Relaxed structures: MgY2F8

In MgY2F8, every Mg atom was replaced by Ca or Zn. Each began in the structure of MgY2F8, and the atoms and the lattice relaxed within its symmetry.

MgY2F8 (C2/m), relaxed in LDA (Quantum ESPRESSO):
{"group": "C2/m", "cell": {"a": 9.294, "b": 6.912, "c": 4.44, "beta": 109.01}, "sites": [["F", "4i", 0.0817, 0.5, 0.8032], ["F", "4i", 0.1318, 0, 0.7578], ["F", "8j", 0.1444, 0.1913, 0.2638], ["Mg", "2a", 0, 0, 0], ["Y", "4i", 0.1758, 0.5, 0.3804]]}

MgY2F8 (C2/m), relaxed in r2SCAN+D3(BJ) (our DFT code):
{"group": "C2/m", "cell": {"a": 9.384, "b": 6.998, "c": 4.531, "beta": 108.85}, "sites": [["F", "4i", 0.0813, 0.5, 0.8005], ["F", "4i", 0.132, 0, 0.7607], ["F", "8j", 0.1434, 0.1911, 0.2648], ["Mg", "2a", 0, 0, 0], ["Y", "4i", 0.1761, 0.5, 0.3798]]}

MgY2F8 (C2/m), relaxed in SCAN+rVV10 (VASP):
{"group": "C2/m", "cell": {"a": 9.371, "b": 6.982, "c": 4.504, "beta": 108.96}, "sites": [["F", "4i", 0.0819, 0.5, 0.8014], ["F", "4i", 0.131, 0, 0.76], ["F", "8j", 0.143, 0.1908, 0.2639], ["Mg", "2a", 0, 0, 0], ["Y", "4i", 0.1762, 0.5, 0.378]]}

MgY2F8 (C2/m), relaxed in B3LYP (our DFT code):
{"group": "C2/m", "cell": {"a": 9.446, "b": 7.069, "c": 4.624, "beta": 108.63}, "sites": [["F", "4i", 0.0789, 0.5, 0.7946], ["F", "4i", 0.1358, 0, 0.7726], ["F", "8j", 0.1421, 0.1906, 0.271], ["Mg", "2a", 0, 0, 0], ["Y", "4i", 0.1764, 0.5, 0.3804]]}

CaY2F8 (C2/m), relaxed in PBEsol (our DFT code):
{"group": "C2/m", "cell": {"a": 9.366, "b": 6.926, "c": 5.431, "beta": 104.81}, "sites": [["Ca", "2a", 0, 0, 0], ["F", "4i", 0.0595, 0.5, 0.7416], ["F", "4i", 0.1634, 0, 0.7819], ["F", "8j", 0.152, 0.1937, 0.2985], ["Y", "4i", 0.1795, 0.5, 0.4352]]}

CaY2F8 (C2/m), relaxed in r2SCAN (our DFT code):
{"group": "C2/m", "cell": {"a": 9.497, "b": 6.949, "c": 5.349, "beta": 104.94}, "sites": [["Ca", "2a", 0, 0, 0], ["F", "4i", 0.0599, 0.5, 0.7471], ["F", "4i", 0.1597, 0, 0.7741], ["F", "8j", 0.1535, 0.1945, 0.2943], ["Y", "4i", 0.1784, 0.5, 0.4336]]}

CaY2F8 (C2/m), relaxed in LDA (Quantum ESPRESSO) (doubtful: it relaxed to a cell whose proportions differ from the given one's by over 8%):
{"group": "C2/m", "cell": {"a": 9.455, "b": 6.82, "c": 5.085, "beta": 105.27}, "sites": [["Ca", "2a", 0, 0, 0], ["F", "4i", 0.0608, 0.5, 0.7582], ["F", "4i", 0.1494, 0, 0.7516], ["F", "8j", 0.1589, 0.1965, 0.281], ["Y", "4i", 0.1768, 0.5, 0.4314]]}

CaY2F8 (C2/m), relaxed in r2SCAN+D3(BJ) (our DFT code):
{"group": "C2/m", "cell": {"a": 9.541, "b": 6.927, "c": 5.248, "beta": 105.04}, "sites": [["Ca", "2a", 0, 0, 0], ["F", "4i", 0.0603, 0.5, 0.7526], ["F", "4i", 0.1539, 0, 0.7615], ["F", "8j", 0.1563, 0.1958, 0.2874], ["Y", "4i", 0.1776, 0.5, 0.4325]]}

CaY2F8 (C2/m), relaxed in SCAN+rVV10 (VASP) (doubtful: it relaxed to a cell whose proportions differ from the given one's by over 8%):
{"group": "C2/m", "cell": {"a": 9.626, "b": 6.898, "c": 5.094, "beta": 105.12}, "sites": [["Ca", "2a", 0, 0, 0], ["F", "4i", 0.0605, 0.5, 0.7603], ["F", "4i", 0.144, 0, 0.7367], ["F", "8j", 0.1623, 0.1982, 0.2745], ["Y", "4i", 0.1768, 0.5, 0.4304]]}

CaY2F8 (C2/m), relaxed in B3LYP (our DFT code):
{"group": "C2/m", "cell": {"a": 9.451, "b": 7.032, "c": 5.526, "beta": 104.75}, "sites": [["Ca", "2a", 0, 0, 0], ["F", "4i", 0.0593, 0.5, 0.7372], ["F", "4i", 0.1669, 0, 0.7895], ["F", "8j", 0.1504, 0.1932, 0.3026], ["Y", "4i", 0.1802, 0.5, 0.4341]]}

ZnY2F8 (C2/m), relaxed in HSE06 (our DFT code):
{"group": "C2/m", "cell": {"a": 9.435, "b": 7.053, "c": 4.644, "beta": 107.85}, "sites": [["F", "4i", 0.0763, 0.5, 0.7893], ["F", "4i", 0.1366, 0, 0.7667], ["F", "8j", 0.1479, 0.1932, 0.2727], ["Y", "4i", 0.1759, 0.5, 0.3891], ["Zn", "2a", 0, 0, 0]]}

ZnY2F8 (C2/m), relaxed in PBEsol (our DFT code):
{"group": "C2/m", "cell": {"a": 9.417, "b": 7.035, "c": 4.564, "beta": 108.17}, "sites": [["F", "4i", 0.0782, 0.5, 0.7957], ["F", "4i", 0.1333, 0, 0.7578], ["F", "8j", 0.1494, 0.1936, 0.2678], ["Y", "4i", 0.1755, 0.5, 0.3857], ["Zn", "2a", 0, 0, 0]]}

ZnY2F8 (C2/m), relaxed in r2SCAN (our DFT code):
{"group": "C2/m", "cell": {"a": 9.464, "b": 7.059, "c": 4.55, "beta": 108.34}, "sites": [["F", "4i", 0.0794, 0.5, 0.7984], ["F", "4i", 0.1317, 0, 0.7556], ["F", "8j", 0.1488, 0.1935, 0.2659], ["Y", "4i", 0.1757, 0.5, 0.3828], ["Zn", "2a", 0, 0, 0]]}

ZnY2F8 (C2/m), relaxed in r2SCAN+D3(BJ) (our DFT code):
{"group": "C2/m", "cell": {"a": 9.45, "b": 7.043, "c": 4.529, "beta": 108.36}, "sites": [["F", "4i", 0.0798, 0.5, 0.7994], ["F", "4i", 0.1307, 0, 0.7524], ["F", "8j", 0.1493, 0.1937, 0.2638], ["Y", "4i", 0.1756, 0.5, 0.3826], ["Zn", "2a", 0, 0, 0]]}

ZnY2F8 (C2/m), relaxed in B3LYP (our DFT code):
{"group": "C2/m", "cell": {"a": 9.493, "b": 7.105, "c": 4.682, "beta": 107.78}, "sites": [["F", "4i", 0.0762, 0.5, 0.7886], ["F", "4i", 0.1374, 0, 0.7704], ["F", "8j", 0.1471, 0.1932, 0.2747], ["Y", "4i", 0.1759, 0.5, 0.3886], ["Zn", "2a", 0, 0, 0]]}

ZnY2F8 (C2/m), relaxed in LDA (SIESTA):
{"group": "C2/m", "cell": {"a": 9.392, "b": 6.952, "c": 4.415, "beta": 108.34}, "sites": [["F", "4i", 0.0798, 0.5, 0.8028], ["F", "4i", 0.1262, 0, 0.7358], ["F", "8j", 0.1543, 0.1936, 0.2548], ["Y", "4i", 0.1752, 0.5, 0.3819], ["Zn", "2a", 0, 0, 0]]}
